Relaxed structures: Sc6Sb5Se

Films of Sc6Sb5Se with (010) faces were cut to different thicknesses. Each has the bulk's composition, and bare surfaces. Indices refer to the conventional cell of the ordered crystal (C2/m). On the cubic axes of the simpler crystal in which Se and Sb aren't told apart, (010) is of the type {110}. The in-plane lattice was held at the bulk's, and all atoms relaxed.

Sc6Sb5Se (C2/m), relaxed in PBEsol:
{"group": "C2/m", "cell": {"a": 7.038, "b": 12.164, "c": 7.03, "beta": 109.49}, "sites": [["Sb", "2a", 0, 0, 0], ["Sb", "4g", 0, 0.3292, 0], ["Sb", "4h", 0, 0.1656, 0.5], ["Sc", "4i", 0.2413, 0.5, 0.2494], ["Sc", "8j", 0.2432, 0.3375, 0.7435], ["Se", "2d", 0, 0.5, 0.5]]}

Sc6Sb5Se (C2/m), relaxed in r2SCAN+D3(BJ)-ATM:
{"group": "C2/m", "cell": {"a": 7.093, "b": 12.273, "c": 7.09, "beta": 109.5}, "sites": [["Sb", "2a", 0, 0, 0], ["Sb", "4g", 0, 0.3305, 0], ["Sb", "4h", 0, 0.166, 0.5], ["Sc", "4i", 0.2435, 0.5, 0.2499], ["Sc", "8j", 0.2448, 0.3366, 0.745], ["Se", "2d", 0, 0.5, 0.5]]}

The (010) surface of Sc6Sb5Se (C2/m), 6.1 Å film, relaxed in r2SCAN:
12
Lattice="7.125 -0.0019 0 -2.3777 6.7189 0 0 0 17.1573" pbc="T T F"
Sb 0 0 6.352
Sb 2.374 3.359 6.352
Sc 4.699 1.608 6.763
Sc 0.048 5.11 6.763
Se 3.563 -0.001 8.579
Sc 1.211 1.662 8.579
Sb -1.189 3.359 8.579
Sc 3.537 5.055 8.579
Sc 4.699 1.608 10.394
Sc 0.048 5.11 10.394
Sb 0 0 10.805
Sb 2.374 3.359 10.805

The (010) surface of Sc6Sb5Se (C2/m), 6.1 Å film, relaxed in PBEsol:
12
Lattice="7.0304 -0.0021 0 -2.3463 6.6349 0 0 0 17.1573" pbc="T T F"
Sb 0 0 6.356
Sb 2.342 3.316 6.356
Sc 4.631 1.58 6.776
Sc 0.053 5.053 6.776
Se 3.515 -0.001 8.579
Sc 1.205 1.634 8.579
Sb -1.173 3.317 8.579
Sc 3.479 4.999 8.579
Sc 4.631 1.58 10.381
Sc 0.053 5.053 10.381
Sb 0 0 10.802
Sb 2.342 3.316 10.802

The (010) surface of Sc6Sb5Se (C2/m), 6.1 Å film, relaxed in r2SCAN+D3(BJ)-ATM:
12
Lattice="7.09 -0.0019 0 -2.3659 6.6863 0 0 0 17.1573" pbc="T T F"
Sb 0 0 6.35
Sb 2.362 3.342 6.35
Sc 4.676 1.599 6.761
Sc 0.048 5.085 6.761
Se 3.545 -0.001 8.579
Sc 1.207 1.652 8.579
Sb -1.183 3.343 8.579
Sc 3.517 5.032 8.579
Sc 4.676 1.599 10.396
Sc 0.048 5.085 10.396
Sb 0 0 10.807
Sb 2.362 3.342 10.807

The (010) surface of Sc6Sb5Se (C2/m), 12.2 Å film, relaxed in r2SCAN:
24
Lattice="7.125 -0.0019 0 -2.3777 6.7189 0 0 0 23.2441" pbc="T T F"
Sb 0 0 6.274
Sb 2.374 3.359 6.286
Sc 4.71 1.627 6.806
Sc 0.037 5.09 6.806
Sc 1.207 1.651 8.409
Sc 3.541 5.066 8.409
Se 3.563 -0.001 8.594
Sb -1.189 3.359 8.607
Sb 0 0 10.547
Sb 2.374 3.359 10.521
Sc 4.734 1.653 10.666
Sc 0.013 5.064 10.666
Sc 1.202 1.705 12.578
Sc 3.546 5.012 12.578
Sb 3.563 -0.001 12.723
Sb -1.189 3.359 12.697
Sb 0 0 14.637
Se 2.374 3.359 14.65
Sc 4.73 1.707 14.835
Sc 0.018 5.01 14.835
Sc 1.226 1.731 16.438
Sc 3.522 4.987 16.438
Sb 3.563 -0.001 16.958
Sb -1.189 3.359 16.97

The (010) surface of Sc6Sb5Se (C2/m), 12.2 Å film, relaxed in PBEsol:
24
Lattice="7.0304 -0.0021 0 -2.3463 6.6349 0 0 0 23.2441" pbc="T T F"
Sb 0 0 6.314
Sb 2.342 3.316 6.334
Sc 4.639 1.595 6.871
Sc 0.045 5.038 6.871
Sc 1.195 1.616 8.473
Sc 3.489 5.017 8.473
Se 3.515 -0.001 8.666
Sb -1.173 3.317 8.657
Sb 2.342 3.316 10.521
Sb 0 0 10.572
Sc 4.661 1.615 10.664
Sc 0.023 5.018 10.664
Sc 1.196 1.7 12.581
Sc 3.488 4.933 12.581
Sb 3.515 -0.001 12.723
Sb -1.173 3.317 12.672
Sb 0 0 14.587
Se 2.342 3.316 14.578
Sc 4.662 1.699 14.771
Sc 0.022 4.934 14.771
Sc 1.218 1.72 16.373
Sc 3.466 4.912 16.373
Sb 3.515 -0.001 16.91
Sb -1.173 3.317 16.931

The (010) surface of Sc6Sb5Se (C2/m), 12.2 Å film, relaxed in r2SCAN+D3(BJ)-ATM:
24
Lattice="7.09 -0.0019 0 -2.3659 6.6863 0 0 0 23.2441" pbc="T T F"
Sb 0 0 6.285
Sb 2.362 3.342 6.298
Sc 4.686 1.617 6.816
Sc 0.038 5.068 6.816
Sc 1.202 1.641 8.425
Sc 3.522 5.044 8.425
Se 3.545 -0.001 8.613
Sb -1.183 3.343 8.619
Sb 2.362 3.342 10.524
Sb 0 0 10.553
Sc 4.71 1.642 10.666
Sc 0.014 5.042 10.666
Sc 1.197 1.699 12.578
Sc 3.527 4.986 12.578
Sb 3.545 -0.001 12.72
Sb -1.183 3.343 12.691
Sb 0 0 14.625
Se 2.362 3.342 14.631
Sc 4.705 1.701 14.819
Sc 0.019 4.984 14.819
Sc 1.221 1.725 16.428
Sc 3.503 4.96 16.428
Sb 3.545 -0.001 16.946
Sb -1.183 3.343 16.959

The (010) surface of Sc6Sb5Se (C2/m), 18.3 Å film, relaxed in r2SCAN:
36
Lattice="7.125 -0.0019 0 -2.3777 6.7189 0 0 0 29.3308" pbc="T T F"
Sb 0 0 6.242
Sb 2.374 3.359 6.255
Sc 4.709 1.624 6.753
Sc 0.039 5.093 6.753
Sc 1.206 1.651 8.383
Sc 3.541 5.066 8.383
Se 3.563 -0.001 8.545
Sb -1.189 3.359 8.55
Sb 0 0 10.54
Sb 2.374 3.359 10.515
Sc 4.73 1.647 10.59
Sc 0.018 5.07 10.59
Sb 3.563 -0.001 12.638
Sc 1.203 1.706 12.62
Sb -1.189 3.359 12.595
Sc 3.544 5.011 12.62
Sb 0 0 14.665
Sc 4.734 1.72 14.665
Se 2.374 3.359 14.665
Sc 0.014 4.997 14.665
Sb 3.563 -0.001 16.693
Sc 1.203 1.706 16.711
Sb -1.189 3.359 16.736
Sc 3.544 5.011 16.711
Sc 4.73 1.647 18.741
Sc 0.018 5.07 18.741
Sb 0 0 18.791
Sb 2.374 3.359 18.816
Se 3.563 -0.001 20.786
Sb -1.189 3.359 20.781
Sc 1.206 1.651 20.948
Sc 3.541 5.066 20.948
Sc 4.709 1.624 22.578
Sc 0.039 5.093 22.578
Sb 0 0 23.088
Sb 2.374 3.359 23.076

The (010) surface of Sc6Sb5Se (C2/m), 18.3 Å film, relaxed in PBEsol:
36
Lattice="7.0304 -0.0021 0 -2.3463 6.6349 0 0 0 29.3308" pbc="T T F"
Sb 0 0 6.328
Sb 2.342 3.316 6.346
Sc 4.639 1.593 6.86
Sc 0.045 5.039 6.86
Sc 1.196 1.618 8.492
Sc 3.488 5.015 8.492
Sb -1.173 3.317 8.645
Se 3.515 -0.001 8.653
Sb 0 0 10.61
Sc 4.654 1.608 10.632
Sb 2.342 3.316 10.568
Sc 0.03 5.025 10.632
Sb -1.173 3.317 12.603
Sb 3.515 -0.001 12.681
Sc 1.195 1.697 12.664
Sc 3.489 4.936 12.664
Sb 0 0 14.665
Sc 4.67 1.721 14.665
Se 2.342 3.316 14.665
Sc 0.014 4.912 14.665
Sb 3.515 -0.001 16.65
Sc 1.195 1.697 16.667
Sb -1.173 3.317 16.728
Sc 3.489 4.936 16.667
Sb 0 0 18.72
Sc 4.654 1.608 18.699
Sc 0.03 5.025 18.699
Sb 2.342 3.316 18.763
Se 3.515 -0.001 20.678
Sb -1.173 3.317 20.686
Sc 1.196 1.618 20.839
Sc 3.488 5.015 20.839
Sc 4.639 1.593 22.471
Sc 0.045 5.039 22.471
Sb 0 0 23.003
Sb 2.342 3.316 22.985

The (010) surface of Sc6Sb5Se (C2/m), 18.3 Å film, relaxed in r2SCAN+D3(BJ)-ATM:
36
Lattice="7.09 -0.0019 0 -2.3659 6.6863 0 0 0 29.3308" pbc="T T F"
Sb 0 0 6.268
Sb 2.362 3.342 6.281
Sc 4.686 1.616 6.779
Sc 0.038 5.068 6.779
Sc 1.202 1.641 8.415
Sc 3.522 5.043 8.415
Se 3.545 -0.001 8.576
Sb -1.183 3.343 8.58
Sb 2.362 3.342 10.534
Sb 0 0 10.561
Sc 4.704 1.635 10.605
Sc 0.02 5.049 10.605
Sb 3.545 -0.001 12.65
Sc 1.199 1.699 12.632
Sb -1.183 3.343 12.601
Sc 3.525 4.985 12.632
Sb 0 0 14.665
Sc 4.71 1.715 14.665
Se 2.362 3.342 14.665
Sc 0.014 4.969 14.665
Sb 3.545 -0.001 16.681
Sc 1.199 1.699 16.699
Sb -1.183 3.343 16.729
Sc 3.525 4.985 16.699
Sc 4.704 1.635 18.725
Sc 0.02 5.049 18.725
Sb 0 0 18.77
Sb 2.362 3.342 18.797
Se 3.545 -0.001 20.755
Sb -1.183 3.343 20.751
Sc 1.202 1.641 20.916
Sc 3.522 5.043 20.916
Sc 4.686 1.616 22.552
Sc 0.038 5.068 22.552
Sb 2.362 3.342 23.05
Sb 0 0 23.063
